Ni8Sb2P (C2/m)

This crystal was modelled from Ni8As2P (C2/m) by replacing As by Sb.

Method
Structure relaxed by r2SCAN in a DFT program. Relaxed separately: the hybrid HSE06 and PBEsol.

Computing times, on virtual CPUs of a shared AMD EPYC server
Method | k-points | One run
r2SCAN | 9×6×9 | 1.7 min on 2 CPUs
PBEsol | 9×6×9 | 1.7 min on 1 CPU
r2SCAN (second run) | 9×6×9 | 1.7 min on 1 CPU
HSE06 | 9×6×9 | 69 s on 16 CPUs
PBEsol+DMFT (w2dynamics) | 8×6×8 | not given
One run is the wall time to compute the 11-atom cell from scratch, at fixed geometry with those k-points, plus any analysis of its bands, orbitals and charges, which differs between methods. DMFT's k-points and times are for primitive cells, which can have fewer atoms, and one run covers its bands and all the iterations of its loop.

To within 0.02 Å, the relaxed crystal has the higher symmetry Immm. In a test of crystals so near a higher symmetry, about one in twenty had stopped over 1 meV per atom short of its minimum. The properties listed below are for a state with no moment on Ni. The formation energy's elemental references include orthorhombic P. HSE06 tends to make a metal's bands too wide and its moments too large, so a GGA is often nearer to measurement. The density of states is a broadened average over interpolated bands, and can be 20% or more from the value at the Fermi level itself.

Structure
The crystal is monoclinic (C2/m). Its primitive cell in fractional coordinates:
a, b, c = 4.109, 5.471, 7.001 Å; α, β, γ = 112.99°, 107.07°, 90°
P 0 0 0
Ni 0.1348 0.3828 0.2697
Ni 0.8652 0.6172 0.7303
Ni 0.1349 0.887 0.2698
Ni 0.8651 0.113 0.7302
Ni 0.312 0.812 0.6241
Ni 0.688 0.188 0.3759
Ni 0.5 0.2229 0
Ni 0.5 0.7771 0
Sb 0.3251 0.3251 0.6502
Sb 0.6749 0.6749 0.3498

Stability
At 0 K, PBEsol finds no imaginary vibration at the zone centre.

Properties
Property | Method and value
Formation energy (eV/atom) | r2SCAN gives −0.203, HSE06 gives −0.286, PBEsol gives −0.270
Volume per atom (Å³) | r2SCAN gives 12.49, HSE06 gives 12.35, PBEsol gives 12.33
Bulk modulus (GPa) | PBEsol gives 183
Density of states within 0.4 eV of E_F (states/eV per atom) | r2SCAN gives 0.58, HSE06 gives 0.32, PBEsol gives 0.60
Shear modulus (GPa) | PBEsol gives 59
Debye temperature from elasticity (K) | PBEsol gives 368

It has no band gap in r2SCAN, and the states at the Fermi level are mainly Ni d. It has none in HSE06 either. Dynamical mean-field theory (PBEsol+DMFT in w2dynamics; U = 8.5 eV and J = 0.93 eV on Ni d; a static U of 2 eV on P p and 2 eV on Sb p) describes the paramagnet at 600 K. Such results depend on U and J, and some true Mott insulators stay metals. The paramagnet is a Fermi liquid. It has a mass enhancement of 1.4 and no large unscreened d moment.